Relaxed structures: GdTiO3

Films of GdTiO3 with (001) faces were cut to different thicknesses. Each has the bulk's composition, and bare surfaces. The in-plane lattice was held at the bulk's, and all atoms relaxed.

GdTiO3 (Pnma), spin-polarized, relaxed in PBEsol (doubtful):
{"group": "Pnma", "cell": {"a": 5.619, "b": 7.642, "c": 5.34}, "sites": [["Gd", "4c", 0.068, 0.25, 0.4823], ["O", "4c", 0.0301, 0.75, 0.1022], ["O", "8d", 0.2014, 0.5516, 0.696], ["Ti", "4a", 0, 0, 0]]}

The (001) surface of GdTiO3 (Pnma), 5.3 Å film, spin-polarized, relaxed in PBEsol:
20
Lattice="5.6188 0 0 0 7.6425 0 0 0 17.7628" pbc="T T F"
O 1.048 4.023 6.709
O 1.048 7.441 6.709
O 2.723 1.911 7.31
Ti 2.652 0.01 7.585
Ti 2.652 3.811 7.585
Gd 5.438 5.732 7.583
Gd 0.377 1.911 7.666
O 3.104 5.732 7.887
O 4.526 0.293 8.496
O 4.526 3.529 8.496
O 1.716 0.293 9.267
O 1.716 3.529 9.267
O 0.294 5.732 9.876
Gd 3.186 1.911 10.097
Ti 5.461 0.01 10.178
Ti 5.461 3.811 10.178
Gd 2.629 5.732 10.179
O 5.533 1.911 10.453
O 3.858 4.023 11.053
O 3.858 7.441 11.053

The (001) surface of GdTiO3 (Pnma), 8.0 Å film, spin-polarized, relaxed in PBEsol:
30
Lattice="5.6188 0 0 0 7.6425 0 0 0 20.4329" pbc="T T F"
O 0.843 3.944 6.694
O 0.843 7.52 6.694
O 2.83 1.911 7.117
Gd 5.194 1.911 7.121
Ti 2.438 0.048 7.53
Ti 2.438 3.773 7.53
Gd 5.171 5.732 7.485
O 2.861 5.732 7.892
O 4.473 0.405 8.631
O 4.473 3.416 8.631
O 1.734 0.303 9.282
O 1.734 3.519 9.282
O 0.13 5.732 9.649
Gd 3.201 1.911 10.146
Ti 0 0 10.216
Ti 0 3.821 10.216
Gd 2.418 5.732 10.287
O 5.488 1.911 10.784
O 3.884 4.124 11.151
O 3.884 7.34 11.151
O 1.146 4.226 11.802
O 1.146 7.238 11.802
O 2.757 1.911 12.541
Gd 0.448 1.911 12.948
Ti 3.181 3.87 12.902
Ti 3.181 7.594 12.902
Gd 0.425 5.732 13.312
O 2.789 5.732 13.316
O 4.776 0.123 13.739
O 4.776 3.698 13.739

The (001) surface of GdTiO3 (Pnma), 10.7 Å film, spin-polarized, relaxed in PBEsol:
40
Lattice="5.6188 0 0 0 7.6425 0 0 0 23.103" pbc="T T F"
O 0.932 3.936 6.701
O 0.932 7.528 6.701
Gd 5.289 1.911 7.119
O 2.914 1.911 7.163
Ti 2.536 0.041 7.526
Ti 2.536 3.78 7.526
Gd 5.271 5.732 7.48
O 2.96 5.732 7.884
O 4.563 0.394 8.648
O 4.563 3.427 8.648
O 1.86 0.275 9.305
O 1.86 3.547 9.305
O 0.244 5.732 9.654
Gd 3.298 1.911 10.087
Ti 0.089 0.006 10.21
Ti 0.089 3.815 10.21
Gd 2.542 5.732 10.253
O 5.582 1.911 10.761
O 4.065 4.245 11.275
O 4.065 7.219 11.275
O 1.255 4.245 11.828
O 1.255 7.219 11.828
O 2.773 1.911 12.342
Ti 2.899 0.006 12.893
Ti 2.899 3.815 12.893
Gd 5.351 5.732 12.85
Gd 0.488 1.911 13.016
O 3.053 5.732 13.449
O 4.669 0.275 13.798
O 4.669 3.547 13.798
O 1.754 0.394 14.455
O 1.754 3.427 14.455
O 0.15 5.732 15.219
Ti 5.345 0.041 15.577
Ti 5.345 3.78 15.577
Gd 2.461 5.732 15.623
O 0.104 1.911 15.94
Gd 2.48 1.911 15.984
O 3.742 3.936 16.402
O 3.742 7.528 16.402
